Relaxed structures: MgZnGe2O6

One point defect at a time was put into MgZnGe2O6: Mg vacancy; Ge vacancy (site 1 of 2); Mg-on-Ge antisite (site 2 of 2). The perfect cell has 40 atoms. Its lattice was held, and the atoms relaxed.

A neutral Mg vacancy in MgZnGe2O6 (R3), 40-atom cell, spin-polarized, relaxed in PBE (VASP):
{"group": "R3", "cell": {"a": 10.05, "c": 14.016}, "sites": [["Ge", "3a", 0, 0, 0.1538], ["Ge", "3a", 0, 0, 0.8394], ["Ge", "9b", 0.0012, 0.5028, 0.1562], ["Ge", "9b", 0.0014, 0.4995, 0.8473], ["Mg", "9b", 0.0019, 0.5009, 0.6418], ["O", "9b", 0.0086, 0.3213, 0.5777], ["O", "9b", 0.009, 0.814, 0.575], ["O", "9b", 0.0102, 0.8535, 0.2417], ["O", "9b", 0.0189, 0.1757, 0.0886], ["O", "9b", 0.0226, 0.6759, 0.0856], ["O", "9b", 0.1532, 0.4771, 0.0899], ["O", "9b", 0.164, 0.0176, 0.7594], ["O", "9b", 0.1719, 0.1567, 0.9075], ["Zn", "3a", 0, 0, 0.3683], ["Zn", "9b", 0.0173, 0.5097, 0.3617]]}

A neutral Ge vacancy (site 1 of 2) in MgZnGe2O6 (R3), 40-atom cell, spin-polarized, relaxed in PBE (VASP):
{"group": "R3", "cell": {"a": 10.05, "c": 14.016}, "sites": [["Ge", "3a", 0, 0, 0.154], ["Ge", "9b", 0.0005, 0.5043, 0.8447], ["Ge", "9b", 0.1614, 0.338, 0.4868], ["Mg", "3a", 0, 0, 0.6628], ["Mg", "9b", 0.1662, 0.3359, 0.9735], ["O", "9b", 0.0006, 0.3225, 0.5703], ["O", "9b", 0.0082, 0.8278, 0.5754], ["O", "9b", 0.009, 0.852, 0.24], ["O", "9b", 0.024, 0.6703, 0.0894], ["O", "9b", 0.0298, 0.1756, 0.0849], ["O", "9b", 0.1541, 0.7024, 0.5856], ["O", "9b", 0.1555, 0.4771, 0.0875], ["O", "9b", 0.1708, 0.014, 0.7478], ["Zn", "3a", 0, 0, 0.3676], ["Zn", "9b", 0.1671, 0.8291, 0.704]]}

A neutral Mg-on-Ge antisite (site 2 of 2) in MgZnGe2O6 (R3), 40-atom cell, spin-polarized, relaxed in PBE (VASP):
{"group": "R3", "cell": {"a": 10.05, "c": 14.016}, "sites": [["Ge", "3a", 0, 0, 0.8463], ["Ge", "9b", 0.0012, 0.5015, 0.1564], ["Ge", "9b", 0.0043, 0.5031, 0.8476], ["Mg", "3a", 0, 0, 0.1493], ["Mg", "3a", 0, 0, 0.6405], ["Mg", "9b", 0.0031, 0.5013, 0.6416], ["O", "9b", 0.0081, 0.8234, 0.5749], ["O", "9b", 0.0083, 0.3211, 0.5739], ["O", "9b", 0.0096, 0.8458, 0.2469], ["O", "9b", 0.0199, 0.6749, 0.0907], ["O", "9b", 0.0301, 0.1926, 0.0848], ["O", "9b", 0.1562, 0.4846, 0.0867], ["O", "9b", 0.1588, 0.0176, 0.7545], ["O", "9b", 0.1748, 0.1541, 0.9091], ["Zn", "3a", 0, 0, 0.3519], ["Zn", "9b", 0.0006, 0.4977, 0.3702]]}
